Relaxed structures: Fe2CoSnN

One point defect at a time was put into Fe2CoSnN: N vacancy; Co vacancy. The perfect cell has 30 atoms. Its lattice was held, and the atoms relaxed.

Fe2CoSnN (P4/mmm), spin-polarized, relaxed in r2SCAN:
{"group": "P4/mmm", "cell": {"a": 3.837, "c": 3.972}, "sites": [["Co", "1a", 0, 0, 0], ["Fe", "2e", 0, 0.5, 0.5], ["N", "1b", 0, 0, 0.5], ["Sn", "1c", 0.5, 0.5, 0]]}

A neutral Co vacancy in Fe2CoSnN (P4/mmm), 30-atom cell, spin-polarized, relaxed in r2SCAN:
{"group": "C2/m", "cell": {"a": 11.046, "b": 7.675, "c": 8.822, "beta": 110.21}, "sites": [["Co", "2b", 0, 0.5, 0], ["Co", "4i", 0.1721, 0.5, 0.6748], ["Co", "4i", 0.1721, 0, 0.6633], ["Fe", "4f", 0.25, 0.25, 0.5], ["Fe", "4i", 0.08, 0, 0.3349], ["Fe", "4i", 0.0819, 0.5, 0.3352], ["Fe", "4i", 0.2495, 0.5, 0.0057], ["Fe", "8j", 0.0847, 0.2482, 0.8297], ["N", "4i", 0.0842, 0.5, 0.8347], ["N", "4i", 0.0891, 0, 0.8228], ["N", "4i", 0.249, 0.5, 0.5033], ["Sn", "4h", 0, 0.2516, 0.5], ["Sn", "8j", 0.1601, 0.2432, 0.1615]]}

A neutral Co vacancy in Fe2CoSnN (P4/mmm), 30-atom cell, spin-polarized, relaxed in PBEsol:
{"group": "C2/m", "cell": {"a": 10.774, "b": 7.609, "c": 8.524, "beta": 108.57}, "sites": [["Co", "2b", 0, 0.5, 0], ["Co", "4i", 0.1626, 0, 0.6626], ["Co", "4i", 0.1726, 0.5, 0.6723], ["Fe", "4f", 0.25, 0.25, 0.5], ["Fe", "4i", 0.0789, 0, 0.335], ["Fe", "4i", 0.0819, 0.5, 0.3334], ["Fe", "4i", 0.2481, 0.5, 0.0073], ["Fe", "8j", 0.0894, 0.2489, 0.8336], ["N", "4i", 0.0849, 0.5, 0.8347], ["N", "4i", 0.0863, 0, 0.8295], ["N", "4i", 0.2497, 0, 0.4989], ["Sn", "4h", 0, 0.2527, 0.5], ["Sn", "8j", 0.159, 0.2419, 0.1627]]}
